Relaxed structures: ZrSnTe4

Biaxial strain was applied to a sheet of ZrSnTe4 in its plane. Positive strain is tensile. Only the atoms relaxed in the strained cells.

A sheet of ZrSnTe4, -2% biaxial strain in its plane, relaxed in PBE (GPAW):
6
Lattice="7.1157 0 0 0 3.9003 0 0 0 16.4704" pbc="T T F"
Te 2.276 0 6.427
Te 5.987 1.95 6.415
Zr 0 0 8.235
Sn 3.558 1.95 8.235
Te 4.84 0 10.043
Te 1.128 1.95 10.055

A sheet of ZrSnTe4, -1% biaxial strain in its plane, relaxed in PBE (GPAW):
6
Lattice="7.1883 0 0 0 3.9401 0 0 0 16.4704" pbc="T T F"
Te 2.3 0 6.447
Te 6.051 1.97 6.431
Zr 0 0 8.235
Sn 3.594 1.97 8.235
Te 4.888 0 10.023
Te 1.137 1.97 10.039

A sheet of ZrSnTe4, +1% biaxial strain in its plane, relaxed in PBE (GPAW):
6
Lattice="7.3336 0 0 0 4.0197 0 0 0 16.4704" pbc="T T F"
Te 2.348 0 6.485
Te 6.181 2.01 6.465
Zr 0 0 8.235
Sn 3.667 2.01 8.235
Te 4.985 0 9.985
Te 1.153 2.01 10.006

A sheet of ZrSnTe4, +2% biaxial strain in its plane, relaxed in PBE (GPAW):
6
Lattice="7.4062 0 0 0 4.0595 0 0 0 16.4704" pbc="T T F"
Te 2.372 0 6.504
Te 6.245 2.03 6.482
Zr 0 0 8.235
Sn 3.703 2.03 8.235
Te 5.035 0 9.967
Te 1.161 2.03 9.988
